Crystal record: Cd2GeO4 (Pbam)

Cd2GeO4 was modelled from Cd2SnO4 (Pbam) by replacing Sn by Ge.

Method
r2SCAN: meta-GGA DFT (VASP), gave the structure
HSE06: hybrid DFT (VASP), at the r2SCAN geometry
PBEsol: plane-wave DFT (VASP), relaxed for itself
SevenNet-l3i5: machine-learned potential, relaxed for itself

Computing times, on virtual CPUs of a shared Intel Xeon server
Method | k-points | One run
r2SCAN (VASP) | 6×3×10 | 5.4 min on 4 CPUs
PBEsol (VASP) | 6×3×10 | 3.4 min on 2 CPUs
r2SCAN+rVV10 (VASP) | 6×3×10 | 7.5 min on 2 CPUs
MN12-SX (VASP) | 3×2×5 | 42 min on 16 CPUs
HSE06 (VASP) | 3×2×6 | 40 min on 16 CPUs
SevenNet-l3i5 | n/a | 1.2 s on 1 CPU
One run is the wall time to compute the 14-atom cell from scratch, at fixed geometry with those k-points, plus any analysis of its bands, orbitals and charges, which differs between methods.

Structure
data_Cd2GeO4
_symmetry_space_group_name_H-M 'Pbam'
_symmetry_Int_Tables_number 55
_cell_length_a 5.525
_cell_length_b 9.689
_cell_length_c 3.034
_cell_angle_alpha 90
_cell_angle_beta 90
_cell_angle_gamma 90
loop_
_atom_site_label
_atom_site_fract_x
_atom_site_fract_y
_atom_site_fract_z
O1 0.2184 0.0424 0
O2 0.3775 0.3203 0.5
Cd1 0.0611 0.3263 0
Ge1 0 0 0.5

Cd has 6 O at 2.28 to 2.42 Å; Ge has 6 O at 1.87 to 1.98 Å.

Stability
At 0 K, PBEsol in the program GPAW finds no imaginary vibration at the zone centre.

Properties
Property | Method and value
Band gap (eV) | r2SCAN gives 1.19, HSE06 gives 2.21, PBEsol gives 0.59
Formation energy (eV/atom) | r2SCAN gives −1.530, PBEsol gives −1.400, SevenNet-l3i5 gives −1.296
Volume per atom (Å³) | r2SCAN gives 11.60, PBEsol gives 11.57, SevenNet-l3i5 gives 12.09
Bulk modulus (GPa) | r2SCAN gives 173, PBEsol gives 166, SevenNet-l3i5 gives 152
Harmonic-mean electron mass (m_e) | r2SCAN gives 0.180
Harmonic-mean hole mass (m_e) | r2SCAN gives 1.99

In r2SCAN the gap is direct; the valence edge is mainly O p; the conduction edge is mainly Cd s and O s.